Relaxed structures: GeSiO4

A uniaxial stress strained GeSiO4 along [100]. Positive strain is tensile. Indices refer to the conventional cell of the ordered crystal (Cmmm). On the tetragonal axes of the simpler crystal in which Si and Ge aren't told apart, [100] is of the type <110>. The atoms and the rest of the lattice relaxed, so that the only stress is the imposed one.

GeSiO4 (Cmmm), +0.5% uniaxial strain along [100], relaxed in PBE (VASP):
{"group": "Cmmm", "cell": {"a": 6.157, "b": 6.206, "c": 2.796}, "sites": [["Ge", "2a", 0, 0, 0], ["O", "4h", 0.2026, 0, 0.5], ["O", "4i", 0, 0.3155, 0], ["Si", "2c", 0, 0.5, 0.5]]}

GeSiO4 (Cmmm), +1% uniaxial strain along [100], relaxed in PBE (VASP):
{"group": "Cmmm", "cell": {"a": 6.187, "b": 6.21, "c": 2.791}, "sites": [["Ge", "2a", 0, 0, 0], ["O", "4h", 0.2023, 0, 0.5], ["O", "4i", 0, 0.3158, 0], ["Si", "2c", 0, 0.5, 0.5]]}

GeSiO4 (Cmmm), +1.5% uniaxial strain along [100], relaxed in PBE (VASP):
{"group": "Cmmm", "cell": {"a": 6.214, "b": 6.218, "c": 2.786}, "sites": [["Ge", "2a", 0, 0, 0], ["O", "4g", 0.184, 0.5, 0], ["O", "4j", 0, 0.202, 0.5], ["Si", "2c", 0, 0.5, 0.5]]}

GeSiO4 (Cmmm), +1.5% uniaxial strain along [100], other dimensions held, relaxed in PBE (VASP):
{"group": "Cmmm", "cell": {"a": 6.202, "b": 6.218, "c": 2.801}, "sites": [["Ge", "2a", 0, 0, 0], ["O", "4g", 0.1841, 0.5, 0], ["O", "4j", 0, 0.2021, 0.5], ["Si", "2c", 0, 0.5, 0.5]]}
